Magnetic moments of Sc2Cr2Fe2O9 (Pbam)

The starting structure is that of Bi2Fe4O9 (Pbam), with the Fe on one of its sites replaced by Cr, and Bi replaced by Sc.

VASP relaxed the atoms and the lattice in PBE+U, with PBE PAW potentials (O, Sc_sv, Cr_pv, Fe_pv), a 520 eV cutoff, Gaussian smearing of 0.05 eV, U = 3.7 eV on Cr d, U = 5.3 eV on Fe d and 4×3×4 k-points along the computed cell's own vectors. r2SCAN was run once at that geometry, with no U, from the same starting spins. Its potential for Cr has the 3p shell in the core. The spins are collinear and spin–orbit coupling is left out, so no moment has an orbital part. An atom's moment is the part within a sphere round it, so the atoms' moments needn't add up to the cell's. In a test, such moments on V to Ni lay typically 0.2 to 0.4 μB from measured ordered moments. In a test, a search of spin orders like the one below ended with antiparallel spins for three in four known antiferromagnets, and with parallel ones for seven in eight ferromagnets.

Computing times, on virtual CPUs of a shared server
Method | k-points | Work | Runs | Total CPU time
PBE+U (VASP) | 4×3×4 | 1 cell of 30 atoms, relaxed | 9 | 13 h
r2SCAN (VASP) | 4×3×4 | 1 cell of 30 atoms, fixed geometry | 1 | 2.7 h
A total includes any relaxation, mostly from another method's geometry, and further runs for band edges, spin states, other properties or references, whose cells and meshes can differ.

A machine-learned potential finds that the relaxed structure, once disturbed, distorts and gains about 26 meV per atom or more. The atoms moved far, or the cell changed much in shape, as it relaxed. So its bonds may not be those of the starting structure. The PBE+U formation energy is against the pure elements, each relaxed by the same method but with no U on Cr or Fe. It includes the fitted corrections of Wang et al. (2021) that the Materials Project uses: −0.687 eV for each O, −1.999 eV for each Cr and −2.256 eV for each Fe. In a test on known compounds, such values lay typically 0.05 eV per atom from measured enthalpies, and over 0.18 in one case of ten. It doesn't show whether the crystal is stable against other compounds.

The crystal is orthorhombic (Pbam). Its 30-atom cell in POSCAR format:
Sc2Cr2Fe2O9
1.0
6.4983 0 0
0 8.3618 0
0 0 6.5604
O Sc Cr Fe
18 4 4 4
Direct
0.5 0.5 0.5
0 0 0.5
0.9161 0.2676 0.2063
0.0839 0.7324 0.2063
0.4161 0.2324 0.7937
0.5839 0.7676 0.7937
0.0839 0.7324 0.7937
0.9161 0.2676 0.7937
0.5839 0.7676 0.2063
0.4161 0.2324 0.2063
0.6248 0.1163 0.5
0.3752 0.8837 0.5
0.1248 0.3837 0.5
0.8752 0.6163 0.5
0.7054 0.0291 0
0.2946 0.9709 0
0.2054 0.4709 0
0.7946 0.5291 0
0.6734 0.2899 0
0.3266 0.7101 0
0.1734 0.2101 0
0.8266 0.7899 0
0.9082 0.2066 0.5
0.0918 0.7934 0.5
0.4082 0.2934 0.5
0.5918 0.7066 0.5
0 0.5 0.2429
0.5 0 0.7571
0 0.5 0.7571
0.5 0 0.2429

Spin moments in μB, in the same order of atoms:
PBE+U: 0.00 0.00 0.08 0.10 0.10 0.08 −0.08 −0.10 −0.10 −0.08 0.01 −0.01 −0.01 0.01 0.00 0.00 0.00 0.00 0.00 0.00 0.00 0.00 2.82 −2.82 −2.82 2.82 4.24 4.24 −4.24 −4.24
r2SCAN: 0.00 0.00 0.11 0.11 0.11 0.11 −0.11 −0.11 −0.11 −0.11 0.01 −0.01 −0.01 0.01 −0.01 0.01 0.01 −0.01 0.00 0.00 0.00 0.00 2.66 −2.66 −2.66 2.66 4.03 4.03 −4.03 −4.03

Property | Method and value
Net spin moment of the 30-atom cell | PBE+U gives 0.00 μB, r2SCAN gives 0.00 μB
Formation energy | PBE+U gives −2.442 eV/atom
Volume | PBE+U gives 11.88 Å³ per atom

In PBE+U the state given has antiparallel spins that cancel, and a gap at the computed k-points. Its spins started with sizes of 4 μB on Cr and 5 μB on Fe. The crystal was first relaxed from a start with parallel spins, and two other patterns of signs were then tried at that geometry. The lower lay 142 meV per atom of Cr or Fe below the first state, so it was relaxed in its turn and is the one given. The first had parallel spins, with a net moment of 32.00 μB for this cell. An order that wasn't tried may lie lower. The relaxation kept the symmetry of the atoms and their starting spins. Any distortions of under 0.02 Å were then averaged out.